Relaxed structures: SiO2

The outermost plane of O on both faces of a (001) film of SiO2 was replaced by S or Se. The film has 12 atoms in its cell. They relaxed, at the in-plane lattice that an earlier step gave it.

A (001) film of SiO2, about 7 Å thick, relaxed in PBE (Quantum ESPRESSO):
12
Lattice="5.0916 0 0 0 5.0916 0 0 0 19.4233" pbc="T T F"
O 3.661 4.506 6.581
Si 4.017 0.672 7.363
O 0.407 1.248 7.639
O 2.995 1.578 8.235
Si 1.471 1.616 8.813
O 1.206 3.109 9.379
O 1.34 0.563 10.045
Si 1.075 4.161 10.61
O 4.642 4.124 11.188
O 2.139 3.794 11.784
Si 3.621 3.218 12.06
O 3.976 1.96 12.843

A (001) film of SiO2, about 7 Å thick, with S for the outermost O, relaxed in PBE (Quantum ESPRESSO):
12
Lattice="5.0916 0 0 0 5.0916 0 0 0 19.3066" pbc="T T F"
S 3.542 4.561 5.775
Si 4.005 0.765 7.147
O 0.4 1.236 7.584
O 2.996 1.507 8.189
Si 1.469 1.579 8.758
O 1.23 3.083 9.311
O 1.316 0.537 9.995
Si 1.077 4.124 10.548
O 4.641 4.053 11.118
O 2.146 3.782 11.723
Si 3.633 3.311 12.159
S 4.095 2.015 13.532

A (001) film of SiO2, about 7 Å thick, with Se for the outermost O, relaxed in PBE (Quantum ESPRESSO):
12
Lattice="5.0916 0 0 0 5.0916 0 0 0 19.3066" pbc="T T F"
Se 3.519 4.556 5.587
Si 4.007 0.793 7.115
O 0.403 1.241 7.579
O 2.998 1.486 8.193
Si 1.47 1.573 8.759
O 1.243 3.08 9.31
O 1.303 0.535 9.997
Si 1.076 4.119 10.547
O 4.64 4.032 11.114
O 2.143 3.786 11.728
Si 3.631 3.339 12.192
Se 4.119 2.01 13.719
